InGa5AlAs7 (R3m)

InGa5AlAs7 was derived from InGa5AlSb7 (R3m; itself made from GaSb by substitution) by replacing Sb by As.

Our DFT code relaxed the cell in r2SCAN, with our DFT code's soft PAW datasets, plane waves to 500 eV, Gaussian smearing of 0.02 eV. That geometry also served for the hybrid HSE06 (our DFT code).

Computing times, on virtual CPUs of a shared AMD EPYC server
Method | k-points | One run
r2SCAN (our DFT code) | 7×7×7 | 2.9 min on 2 CPUs
MS-B86bl (VASP) | 7×7×7 | not given
r2SCAN+D3(BJ) (our DFT code) | 7×7×7 | 3.2 min on 1 CPU
HISS (our DFT code) | 4×4×4 | 78 s on 6 CPUs
HSE06 (our DFT code) | 4×4×4 | 74 s on 6 CPUs
One run is the wall time to compute the 14-atom cell from scratch, at fixed geometry with those k-points, plus any analysis of its bands, orbitals and charges, which differs between methods.

For the thermal conductivity, force constants were fitted to randomly displaced supercells, with k-meshes of their own, for the phonons' Boltzmann equation with three-phonon, four-phonon and isotope scattering. The crystal is perfect, ordered and at its 0 K volume, and conduction and scattering by electrons are left out. With r2SCAN or PBEsol, half of about 90 measured crystals came within a fifth and nine in ten within a factor of 2, not counting the softest and most anharmonic, for which no value is given. Where no program gave Born charges under r2SCAN, PBEsol's were used, which in eleven tests changed a value by up to 4%. A random alloy can conduct several times less than an ordered one, and tens of times less if its masses differ widely. A learned potential lacks long-range dipole forces, and is typically 10 to 25% from DFT.

The crystal is trigonal (R3m). Its primitive cell in fractional coordinates:
a, b, c = 4.051, 4.051, 23.323 Å; α, β, γ = 94.98°, 90°, 120°
Al 0.5736 0.1472 0.7207
Ga 0.0004 0.0008 0.0013
Ga 0.7139 0.4277 0.1416
Ga 0.4273 0.8546 0.2819
Ga 0.1407 0.2815 0.4222
Ga 0.287 0.5739 0.8609
In 0.8568 0.7135 0.5703
As 0.6786 0.3572 0.0358
As 0.392 0.7841 0.1761
As 0.1055 0.211 0.3164
As 0.819 0.6379 0.4569
As 0.5385 0.077 0.6155
As 0.2516 0.5032 0.7549
As 0.9652 0.9304 0.8955

Property | Method and value
Band gap (eV) | r2SCAN gives 0.71, HSE06 gives 1.10
Formation energy (eV/atom) | r2SCAN gives −0.458
Volume per atom (Å³) | r2SCAN gives 23.55
Mean lattice thermal conductivity at 300 K (W/(m K)) | r2SCAN gives 22.0

In r2SCAN the gap is direct; the valence edge is mainly As p; the conduction edge is mainly Ga s and As s. Local-orbital LDA in the program CP2K disagrees on the band gap, giving 0.04 eV. PBEsol in our DFT code disagrees on the band gap, giving 0.20 eV.

At 0 K, r2SCAN finds no imaginary vibration at the zone centre.